Fe3Al3Si (R-3m)

Fe3Al3Si was modelled from Co3Al3Si (R-3m) by replacing Co by Fe.

How was it computed?
Our DFT code relaxed the cell in r2SCAN, with our DFT code's soft PAW datasets, plane waves to 500 eV, Gaussian smearing of 0.1 eV. That geometry also served for PBEsol+SOC (VASP). A copy was also relaxed with the hybrid HSE06 (our DFT code) and PBEsol (our DFT code).

Computing times, on virtual CPUs of a shared AMD EPYC server
Method | k-points | One run
r2SCAN (our DFT code) | 10×10×10 | 59 s on 1 CPU
PBEsol (our DFT code) | 10×10×10 | 34 s on 1 CPU
PBEsol+SOC (VASP) | 10×10×10 | not given
r2SCAN (our DFT code, second run) | 10×10×10 | 33 s on 1 CPU
HSE06 (our DFT code) | 8×8×8 | 42 s on 4 CPUs
RPA@PBEsol (VASP) | n/a | not given
One run is the wall time to compute the 7-atom cell from scratch, at fixed geometry with those k-points, plus any analysis of its bands, orbitals and charges, which differs between methods. The RPA's time for a cell covers about twenty starts of its program, on the primitive cell and several k-meshes, which count as one run.

The properties listed below are for a state with no moment on Fe. HSE06 tends to make a metal's bands too wide and its moments too large, so a GGA is often nearer to measurement. The density of states is a broadened average over interpolated bands, and can be 20% or more from the value at the Fermi level itself.

Where are the atoms?
Trigonal, R-3m (No. 166, hexagonal axes), with a = 7.820 Å, c = 4.923 Å
Al 9e (0, 1/2, 0)
Si 3a (0, 0, 0)
Fe 9d (0, 1/2, 1/2)

What is known of its stability?
At 0 K, PBEsol finds no imaginary vibration at the zone centre. The RPA's numerical error is about 5 meV per atom in a crystal with a clear gap and 15 in one without (40 in a magnetic metal), or at times three times that, so it doesn't resolve smaller differences. Its formation energies count from magnetic elements whose own energies can be 0.1 to 0.2 eV per atom off. In RPA@PBEsol (VASP), at the r2SCAN geometry and so with some strain energy, this crystal's formation energy from the elements is −0.203 eV/atom.

What does the calculation predict?
Property | Method and value
Formation energy (eV/atom) | r2SCAN gives −0.103, HSE06 gives 0.182, PBEsol gives −0.359
Volume per atom (Å³) | r2SCAN gives 12.41, HSE06 gives 12.19, PBEsol gives 12.38
Bulk modulus (GPa) | r2SCAN gives 181, HSE06 gives 189, PBEsol gives 178
Density of states at E_F (states/eV per atom) | r2SCAN gives 0.62, HSE06 gives 0.23, PBEsol gives 0.79, PBEsol+SOC gives 0.79
Shear modulus (GPa) | r2SCAN gives 120, HSE06 gives 130, PBEsol gives 112
Debye temperature from elasticity (K) | r2SCAN gives 679, HSE06 gives 702, PBEsol gives 656
Highest phonon at Γ (cm⁻¹) | PBEsol gives 463

It has no band gap in r2SCAN, and the states at the Fermi level are mainly Fe d. It has none in HSE06 either. r2SCAN-L in the program VASP has no result, as it failed a test of convergence.